Relaxed structures: RuAl2

In RuAl2, every Al atom was replaced by B or Tl. Each began in the structure of RuAl2, and the atoms and the lattice relaxed within its symmetry.

RuAl2 (Fddd), relaxed in PBE:
{"group": "Fddd", "origin": 2, "cell": {"a": 4.737, "b": 8.053, "c": 8.836}, "sites": [["Al", "16f", 0.125, 0.2959, 0.125], ["Ru", "8b", 0.125, 0.125, 0.625]]}

RuB2 (Fddd), relaxed in PBE:
{"group": "Fddd", "origin": 2, "cell": {"a": 3.99, "b": 6.625, "c": 8.145}, "sites": [["B", "16g", 0.125, 0.125, 0.5057], ["Ru", "8a", 0.125, 0.125, 0.125]]}
